Relaxed structures: Zn3P2

Biaxial strain was applied to Zn3P2 in the (001) plane. Positive strain is tensile. The atoms and the rest of the lattice relaxed, so that the only stress is the imposed one.

Zn3P2 (P42/nmc), -1% biaxial strain in the (001) plane, relaxed in HSE06 (VASP):
{"group": "P4_2/nmc", "origin": 2, "cell": {"a": 8.008, "c": 11.512}, "sites": [["P", "4c", 0.25, 0.75, 0.5027], ["P", "4d", 0.25, 0.25, 0.0056], ["P", "8f", 0.0042, 0.5042, 0.25], ["Zn", "8g", 0.0034, 0.75, 0.3959], ["Zn", "8g", 0.0329, 0.75, 0.8574], ["Zn", "8g", 0.0331, 0.25, 0.8661]]}

Zn3P2 (P42/nmc), -1% biaxial strain in the (001) plane, relaxed in r2SCAN (VASP):
{"group": "P4_2/nmc", "origin": 2, "cell": {"a": 7.953, "c": 11.428}, "sites": [["P", "4c", 0.25, 0.75, 0.5035], ["P", "4d", 0.25, 0.25, 0.0047], ["P", "8f", 0.0042, 0.5042, 0.25], ["Zn", "8g", 0.0032, 0.75, 0.3963], ["Zn", "8g", 0.0334, 0.25, 0.866], ["Zn", "8g", 0.0343, 0.75, 0.8563]]}

Zn3P2 (P42/nmc), -2% biaxial strain in the (001) plane, relaxed in HSE06 (VASP):
{"group": "P4_2/nmc", "origin": 2, "cell": {"a": 7.927, "c": 11.62}, "sites": [["P", "4c", 0.25, 0.75, 0.5023], ["P", "4d", 0.25, 0.25, 0.0057], ["P", "8f", 0.0037, 0.5037, 0.25], ["Zn", "8g", 0.0034, 0.75, 0.3947], ["Zn", "8g", 0.0326, 0.75, 0.8585], ["Zn", "8g", 0.033, 0.25, 0.8664]]}

Zn3P2 (P42/nmc), -2% biaxial strain in the (001) plane, relaxed in PBEsol (VASP):
{"group": "P4_2/nmc", "origin": 2, "cell": {"a": 7.823, "c": 11.463}, "sites": [["P", "4c", 0.25, 0.75, 0.503], ["P", "4d", 0.25, 0.25, 0.004], ["P", "8f", 0.0022, 0.5022, 0.25], ["Zn", "8g", 0.0032, 0.75, 0.3929], ["Zn", "8g", 0.0269, 0.75, 0.8612], ["Zn", "8g", 0.0279, 0.25, 0.8663]]}

Zn3P2 (P42/nmc), -2% biaxial strain in the (001) plane, relaxed in r2SCAN (VASP):
{"group": "P4_2/nmc", "origin": 2, "cell": {"a": 7.873, "c": 11.531}, "sites": [["P", "4c", 0.25, 0.75, 0.5041], ["P", "4d", 0.25, 0.25, 0.0048], ["P", "8f", 0.0042, 0.5042, 0.25], ["Zn", "8g", 0.0037, 0.75, 0.3954], ["Zn", "8g", 0.0326, 0.25, 0.8666], ["Zn", "8g", 0.0327, 0.75, 0.8569]]}

Zn3P2 (P42/nmc), -3% biaxial strain in the (001) plane, relaxed in HSE06 (VASP):
{"group": "P4_2/nmc", "origin": 2, "cell": {"a": 7.846, "c": 11.731}, "sites": [["P", "4c", 0.25, 0.75, 0.5008], ["P", "4d", 0.25, 0.25, 0.006], ["P", "8f", 0.0029, 0.5029, 0.25], ["Zn", "8g", 0.003, 0.75, 0.3929], ["Zn", "8g", 0.0333, 0.75, 0.8602], ["Zn", "8g", 0.0336, 0.25, 0.8664]]}

Zn3P2 (P42/nmc), -3% biaxial strain in the (001) plane, relaxed in PBEsol (VASP):
{"group": "P4_2/nmc", "origin": 2, "cell": {"a": 7.744, "c": 11.582}, "sites": [["P", "4c", 0.25, 0.75, 0.5033], ["P", "4d", 0.25, 0.25, 0.0045], ["P", "8f", 0.0021, 0.5021, 0.25], ["Zn", "8g", 0.004, 0.75, 0.3921], ["Zn", "8g", 0.0269, 0.75, 0.8618], ["Zn", "8g", 0.029, 0.25, 0.8665]]}

Zn3P2 (P42/nmc), -3% biaxial strain in the (001) plane, relaxed in r2SCAN (VASP):
{"group": "P4_2/nmc", "origin": 2, "cell": {"a": 7.793, "c": 11.637}, "sites": [["P", "4c", 0.25, 0.75, 0.5036], ["P", "4d", 0.25, 0.25, 0.0046], ["P", "8f", 0.0034, 0.5034, 0.25], ["Zn", "8g", 0.0039, 0.75, 0.3947], ["Zn", "8g", 0.0321, 0.75, 0.8588], ["Zn", "8g", 0.033, 0.25, 0.8659]]}

Zn3P2 (P42/nmc), -3% biaxial strain in the (001) plane, other dimensions held, relaxed in HSE06 (VASP):
{"group": "P4_2/nmc", "origin": 2, "cell": {"a": 7.846, "c": 11.406}, "sites": [["P", "4c", 0.25, 0.75, 0], ["P", "4d", 0.25, 0.25, 0.0058], ["P", "8f", 0.0018, 0.5018, 0.25], ["Zn", "8g", 0.0025, 0.75, 0.3914], ["Zn", "8g", 0.031, 0.75, 0.8613], ["Zn", "8g", 0.031, 0.25, 0.8668]]}

Zn3P2 (P42/nmc), -3% biaxial strain in the (001) plane, other dimensions held, relaxed in PBEsol (VASP):
{"group": "P4_2/nmc", "origin": 2, "cell": {"a": 7.744, "c": 11.216}, "sites": [["P", "4c", 0.25, 0.75, 0.5016], ["P", "4d", 0.25, 0.25, 0.0033], ["P", "8f", 0.0001, 0.5001, 0.75], ["Zn", "8g", 0.0027, 0.75, 0.3905], ["Zn", "8g", 0.0239, 0.75, 0.8643], ["Zn", "8g", 0.0256, 0.25, 0.8662]]}

Zn3P2 (P42/nmc), -3% biaxial strain in the (001) plane, other dimensions held, relaxed in r2SCAN (VASP):
{"group": "P4_2/nmc", "origin": 2, "cell": {"a": 7.793, "c": 11.313}, "sites": [["P", "4c", 0.25, 0.75, 0.5019], ["P", "4d", 0.25, 0.25, 0.0044], ["P", "8f", 0.0019, 0.5019, 0.25], ["Zn", "8g", 0.0029, 0.75, 0.3926], ["Zn", "8g", 0.0294, 0.75, 0.8608], ["Zn", "8g", 0.0297, 0.25, 0.8664]]}
